Relaxed structures: CuCrTiS4

In CuCrTiS4, a fraction x of the Cu atoms was replaced by Ag. Every composition used one cell of 14 atoms with 2 of these sites, and the atoms and the lattice relaxed.

CuAgCr2Ti2S8 (Imm2), spin-polarized, relaxed in PBEsol (VASP):
{"group": "Imm2", "cell": {"a": 6.958, "b": 7.121, "c": 9.922}, "sites": [["Ag", "2b", 0, 0.5, 0.1248], ["Cr", "4d", 0, 0.2514, 0.7451], ["Cu", "2a", 0, 0, 0.3766], ["S", "4c", 0.2183, 0, 0.7613], ["S", "4c", 0.2357, 0.5, 0.7474], ["S", "4d", 0, 0.2296, 0.983], ["S", "4d", 0, 0.2594, 0.5036], ["Ti", "4c", 0.2445, 0.5, 0.5089]]}

AgCrTiS4 (Imma), spin-polarized, relaxed in PBEsol (VASP):
{"group": "Imma", "cell": {"a": 7.072, "b": 7.256, "c": 10.036}, "sites": [["Ag", "4e", 0, 0.25, 0.125], ["Cr", "4b", 0, 0, 0.5], ["S", "8h", 0, 0.0215, 0.7377], ["S", "8i", 0.2193, 0.25, 0.5099], ["Ti", "4d", 0.25, 0.25, 0.75]]}
